Relaxed structures: Si

In pure Si, one Si atom in 36 was replaced by Na or Ti. All runs used one cell of 36 atoms, in which the atoms and the lattice relaxed.

Na substituting for Si in Si (P63/mmc), 1 in 36, spin-polarized, relaxed in r2SCAN (VASP):
{"group": "R3m", "cell": {"a": 11.541, "c": 19.146}, "sites": [["Na", "3a", 0, 0, 0.8861], ["Si", "3a", 0, 0, 0.0308], ["Si", "3a", 0, 0, 0.2448], ["Si", "3a", 0, 0, 0.3695], ["Si", "3a", 0, 0, 0.5797], ["Si", "3a", 0, 0, 0.705], ["Si", "9b", 0.1989, 0.3977, 0.5278], ["Si", "9b", 0.2163, 0.1081, 0.0776], ["Si", "9b", 0.2196, 0.4392, 0.4091], ["Si", "9b", 0.2218, 0.1109, 0.2012], ["Si", "9b", 0.222, 0.4439, 0.2031], ["Si", "9b", 0.2222, 0.1111, 0.4118], ["Si", "18c", 0.0002, 0.3304, 0.036], ["Si", "18c", 0.0037, 0.3362, 0.9127]]}

Na substituting for Si in Si (P63/mmc), 1 in 36, spin-polarized, relaxed in PBEsol (VASP):
{"group": "R3m", "cell": {"a": 11.528, "c": 19.082}, "sites": [["Na", "3a", 0, 0, 0.8792], ["Si", "3a", 0, 0, 0.0259], ["Si", "3a", 0, 0, 0.2452], ["Si", "3a", 0, 0, 0.3701], ["Si", "3a", 0, 0, 0.5803], ["Si", "3a", 0, 0, 0.7055], ["Si", "9b", 0.196, 0.3919, 0.5279], ["Si", "9b", 0.2142, 0.1071, 0.0766], ["Si", "9b", 0.2196, 0.4392, 0.4093], ["Si", "9b", 0.2207, 0.1103, 0.2005], ["Si", "9b", 0.2219, 0.1109, 0.4127], ["Si", "9b", 0.2219, 0.4438, 0.204], ["Si", "18c", 0.0005, 0.3304, 0.0368], ["Si", "18c", 0.0054, 0.3374, 0.9133]]}

Ti substituting for Si in Si (P63/mmc), 1 in 36, relaxed in r2SCAN (VASP):
{"group": "R3m", "cell": {"a": 11.533, "c": 19.116}, "sites": [["Si", "3a", 0, 0, 0.0412], ["Si", "3a", 0, 0, 0.2434], ["Si", "3a", 0, 0, 0.368], ["Si", "3a", 0, 0, 0.5767], ["Si", "3a", 0, 0, 0.7014], ["Si", "9b", 0.2162, 0.4324, 0.5307], ["Si", "9b", 0.2212, 0.4423, 0.408], ["Si", "9b", 0.2213, 0.4426, 0.7449], ["Si", "9b", 0.2217, 0.4433, 0.8689], ["Si", "9b", 0.2219, 0.4438, 0.2015], ["Si", "9b", 0.2222, 0.4444, 0.0768], ["Si", "18c", 0.0003, 0.3325, 0.0342], ["Si", "18c", 0.0007, 0.3334, 0.2435], ["Ti", "3a", 0, 0, 0.9104]]}

Ti substituting for Si in Si (P63/mmc), 1 in 36, relaxed in PBEsol (VASP):
{"group": "R3m", "cell": {"a": 11.516, "c": 19.084}, "sites": [["Si", "3a", 0, 0, 0.0409], ["Si", "3a", 0, 0, 0.2432], ["Si", "3a", 0, 0, 0.3679], ["Si", "3a", 0, 0, 0.5767], ["Si", "3a", 0, 0, 0.7013], ["Si", "9b", 0.2168, 0.4336, 0.5307], ["Si", "9b", 0.2212, 0.4424, 0.4078], ["Si", "9b", 0.2212, 0.4425, 0.7449], ["Si", "9b", 0.2216, 0.4433, 0.8689], ["Si", "9b", 0.2219, 0.4438, 0.2015], ["Si", "9b", 0.2221, 0.1111, 0.4102], ["Si", "18c", 0.0004, 0.3334, 0.2436], ["Si", "18c", 0.0004, 0.3324, 0.0343], ["Ti", "3a", 0, 0, 0.9109]]}
